Computed properties of La2Zr3Zn2 (R3m)

The starting structure is a calculated one from the Open Quantum Materials Database.

The geometry is from r2SCAN (our DFT code, 500 eV cutoff) under symmetry constraints. Values from the hybrid HSE06 (our DFT code) and PBEsol (our DFT code) follow a separate relaxation.

Computing times, on virtual CPUs of a shared AMD EPYC server
Method | k-points | One run
r2SCAN (our DFT code) | 9×9×9 | 2.2 min on 1 CPU
r2SCAN (VASP) | 9×9×9 | not given
PBEsol (our DFT code) | 9×9×9 | 81 s on 1 CPU
MS0 (VASP) | 9×9×9 | not given
r2SCAN+SOC (our DFT code) | 9×9×9 | 5.1 min on 2 CPUs
HSE06 (our DFT code) | 7×7×7 | 1.7 min on 8 CPUs
HISS (our DFT code) | 7×7×7 | 97 s on 8 CPUs
One run is the wall time to compute the 7-atom cell from scratch, at fixed geometry with those k-points, plus any analysis of its bands, orbitals and charges, which differs between methods.

HSE06 tends to make a metal's bands too wide and its moments too large, so a GGA is often nearer to measurement. The density of states is a broadened average over interpolated bands, and can be 20% or more from the value at the Fermi level itself.

The crystal is trigonal (R3m). Its primitive cell in JSON:
{"lattice_angstrom": [[-5.148, 0.0, 0.0], [2.574, -4.4583, 0.0], [2.574, 1.4861, 7.5606]], "species": ["Zn", "Zn", "Zr", "Zr", "Zr", "La", "La"], "fractional": [[0.4018, 0.7009, 0.1026], [0.5678, 0.2839, 0.8516], [0.6386, 0.8193, 0.4579], [0.836, 0.418, 0.2541], [0.2965, 0.1483, 0.4448], [0.0006, 0.0003, 0.0009], [0.1257, 0.5628, 0.6885]]}

At 0 K, PBEsol finds no imaginary vibration in a supercell of 56 atoms, though the machine-learned potential PET-MAD-S 1.6 finds it unstable, with imaginary vibration in a supercell of 56 atoms (down to 33i cm⁻¹).

Property | r2SCAN | HSE06 | PBEsol
Formation energy (eV/atom) | −0.104 | −0.093 | −0.081
Volume per atom (Å³) | 24.79 | 25.07 | 23.63
Bulk modulus (GPa) | n/a | n/a | 66
Density of states at E_F (states/eV per atom) | 0.73 | 0.56 | 0.79
Shear modulus (GPa) | n/a | n/a | 30

It has no band gap in r2SCAN, and the states at the Fermi level are mainly Zr d and La d. It has none in HSE06 or HISS either.